Relaxed structures: Hf2TiNiSi4

In Hf2TiNiSi4, every Ti atom was replaced by V, Zr or Nb. Each began in the structure of Hf2TiNiSi4, and the atoms and the lattice relaxed within its symmetry.

Hf2TiNiSi4 (Pm), relaxed in r2SCAN (VASP):
{"group": "Pm", "cell": {"a": 4.967, "b": 3.719, "c": 6.914, "beta": 99.2}, "sites": [["Hf", "1b", 0.2259, 0.5, 0.1831], ["Hf", "1b", 0.3488, 0.5, 0.6761], ["Ni", "1a", 0.5426, 0, 0.4318], ["Si", "1a", 0.0712, 0, 0.4333], ["Si", "1a", 0.4099, 0, 0.9627], ["Si", "1b", 0.7146, 0.5, 0.0248], ["Si", "1b", 0.7961, 0.5, 0.4976], ["Ti", "1a", 0.8909, 0, 0.7906]]}

Hf2TiNiSi4 (Pm), relaxed in PBEsol (GPAW):
{"group": "Pm", "cell": {"a": 4.991, "b": 3.767, "c": 6.672, "beta": 100.16}, "sites": [["Hf", "1b", 0.2308, 0.5, 0.1845], ["Hf", "1b", 0.3447, 0.5, 0.6777], ["Ni", "1a", 0.5406, 0, 0.4191], ["Si", "1a", 0.0667, 0, 0.4314], ["Si", "1a", 0.4172, 0, 0.9686], ["Si", "1b", 0.7211, 0.5, 0.0323], ["Si", "1b", 0.7883, 0.5, 0.4929], ["Ti", "1a", 0.8906, 0, 0.7935]]}

Hf2VNiSi4 (Pm), relaxed in PBEsol (GPAW):
{"group": "Pm", "cell": {"a": 4.899, "b": 3.777, "c": 6.606, "beta": 99.07}, "sites": [["Hf", "1b", 0.2317, 0.5, 0.1864], ["Hf", "1b", 0.3391, 0.5, 0.6808], ["Ni", "1a", 0.5429, 0, 0.4224], ["Si", "1a", 0.0643, 0, 0.435], ["Si", "1a", 0.4153, 0, 0.9672], ["Si", "1b", 0.7289, 0.5, 0.0216], ["Si", "1b", 0.7881, 0.5, 0.4954], ["V", "1a", 0.8897, 0, 0.7912]]}

Hf2ZrNiSi4 (Pm), relaxed in r2SCAN (VASP):
{"group": "Pm", "cell": {"a": 5.104, "b": 3.752, "c": 6.901, "beta": 99.94}, "sites": [["Hf", "1b", 0.2232, 0.5, 0.1841], ["Hf", "1b", 0.3545, 0.5, 0.6745], ["Ni", "1a", 0.5366, 0, 0.4256], ["Si", "1a", 0.0795, 0, 0.4324], ["Si", "1a", 0.4167, 0, 0.9697], ["Si", "1b", 0.7089, 0.5, 0.0424], ["Si", "1b", 0.7903, 0.5, 0.4774], ["Zr", "1a", 0.8904, 0, 0.7938]]}

Hf2ZrNiSi4 (Pm), relaxed in PBEsol (GPAW):
{"group": "Pm", "cell": {"a": 5.114, "b": 3.789, "c": 6.713, "beta": 100.78}, "sites": [["Hf", "1b", 0.227, 0.5, 0.1847], ["Hf", "1b", 0.3516, 0.5, 0.6767], ["Ni", "1a", 0.5356, 0, 0.4144], ["Si", "1a", 0.0767, 0, 0.4306], ["Si", "1a", 0.4205, 0, 0.9741], ["Si", "1b", 0.7146, 0.5, 0.048], ["Si", "1b", 0.7847, 0.5, 0.4759], ["Zr", "1a", 0.8894, 0, 0.7956]]}

Hf2NbNiSi4 (Pm), relaxed in r2SCAN (VASP):
{"group": "Pm", "cell": {"a": 4.985, "b": 3.727, "c": 6.854, "beta": 98.99}, "sites": [["Hf", "1b", 0.2223, 0.5, 0.1824], ["Hf", "1b", 0.3514, 0.5, 0.6779], ["Nb", "1a", 0.8901, 0, 0.7919], ["Ni", "1a", 0.5411, 0, 0.428], ["Si", "1a", 0.0751, 0, 0.4342], ["Si", "1a", 0.412, 0, 0.9655], ["Si", "1b", 0.7148, 0.5, 0.0318], ["Si", "1b", 0.7932, 0.5, 0.4883]]}

Hf2NbNiSi4 (Pm), relaxed in PBEsol (GPAW):
{"group": "Pm", "cell": {"a": 4.999, "b": 3.769, "c": 6.659, "beta": 99.73}, "sites": [["Hf", "1b", 0.2252, 0.5, 0.1835], ["Hf", "1b", 0.3486, 0.5, 0.6788], ["Nb", "1a", 0.8899, 0, 0.7943], ["Ni", "1a", 0.5399, 0, 0.4191], ["Si", "1a", 0.0725, 0, 0.4325], ["Si", "1a", 0.416, 0, 0.9702], ["Si", "1b", 0.7196, 0.5, 0.0376], ["Si", "1b", 0.7883, 0.5, 0.4839]]}
